Relaxed structures: TiSiC2

Films of TiSiC2 with (11-20) faces were cut to different thicknesses. Each has the bulk's composition, and bare surfaces. Indices refer to the conventional cell of the ordered crystal (P63mc). The in-plane lattice was held at the bulk's, and all atoms relaxed.

The (11-20) surface of TiSiC2 (P63mc), 4.8 Å film, relaxed in PBE (GPAW):
24
Lattice="10.7336 0 0 0 5.5369 0 0 0 16.1925" pbc="T T F"
Ti 6.038 0.829 6.442
C 5.251 2.64 6.439
C 10.618 2.897 6.439
Ti 0.671 4.708 6.442
C 7.974 1.059 6.64
C 2.607 4.478 6.64
Si 8.875 2.632 6.782
Si 3.508 2.905 6.782
Si 8.704 0.063 8.096
C 10.644 0.115 8.096
C 2.785 1.752 8.096
Ti 0.718 2.031 8.096
Ti 6.085 3.506 8.096
C 8.152 3.785 8.096
C 5.277 5.422 8.096
Si 3.337 5.474 8.096
Si 8.875 2.632 9.41
Si 3.508 2.905 9.41
C 7.974 1.059 9.552
C 2.607 4.478 9.552
Ti 6.038 0.829 9.75
C 5.251 2.64 9.754
C 10.618 2.897 9.754
Ti 0.671 4.708 9.75

The (11-20) surface of TiSiC2 (P63mc), 6.4 Å film, relaxed in PBE (GPAW):
32
Lattice="10.7336 0 0 0 5.5369 0 0 0 17.7888" pbc="T T F"
Ti 6.023 0.861 6.412
C 5.249 2.666 6.43
C 10.616 2.871 6.43
Ti 0.656 4.676 6.412
C 7.927 1.128 6.747
C 2.56 4.409 6.747
Si 8.882 2.669 6.852
Si 3.515 2.868 6.852
C 10.642 0.115 8.022
C 5.276 5.422 8.022
Si 8.727 0.081 8.085
C 2.792 1.726 8.091
Ti 0.721 1.991 8.053
Ti 6.088 3.546 8.053
C 8.159 3.811 8.091
Si 3.36 5.456 8.085
Ti 6.088 0.777 9.735
C 8.159 1.043 9.698
Si 3.36 2.688 9.704
Si 8.727 2.849 9.704
C 2.792 4.494 9.698
Ti 0.721 4.76 9.735
C 5.276 2.653 9.766
C 10.642 2.884 9.766
Si 3.515 0.1 10.937
Si 8.882 5.437 10.937
C 2.56 1.64 11.042
C 7.927 3.897 11.042
C 10.616 0.103 11.359
Ti 0.656 1.907 11.376
Ti 6.023 3.63 11.376
C 5.249 5.434 11.359

The (11-20) surface of TiSiC2 (P63mc), 8.0 Å film, relaxed in PBE (GPAW):
40
Lattice="10.7336 0 0 0 5.5369 0 0 0 19.3851" pbc="T T F"
Ti 6.008 0.862 6.393
C 5.207 2.659 6.393
C 10.573 2.878 6.393
Ti 0.641 4.675 6.393
C 7.9 1.127 6.766
C 2.533 4.41 6.766
Si 8.858 2.665 6.867
Si 3.491 2.872 6.867
C 10.648 0.104 8.012
Ti 0.721 1.979 7.99
Ti 6.088 3.558 7.99
C 5.281 5.433 8.012
Si 8.73 0.085 8.116
C 2.79 1.725 8.137
C 8.157 3.812 8.137
Si 3.363 5.452 8.116
Ti 6.091 0.822 9.693
C 8.193 0.995 9.693
Si 3.402 2.707 9.693
C 5.317 2.684 9.693
Si 8.769 2.83 9.693
C 10.684 2.853 9.693
C 2.826 4.542 9.693
Ti 0.725 4.715 9.693
C 2.79 1.725 11.248
C 8.157 3.812 11.248
Si 8.73 0.085 11.269
Si 3.363 5.452 11.269
C 10.648 0.104 11.373
Ti 0.721 1.979 11.395
Ti 6.088 3.558 11.395
C 5.281 5.433 11.373
Si 8.858 2.665 12.518
Si 3.491 2.872 12.518
C 7.9 1.127 12.619
C 2.533 4.41 12.619
Ti 6.008 0.862 12.992
C 5.207 2.659 12.992
C 10.573 2.878 12.992
Ti 0.641 4.675 12.992
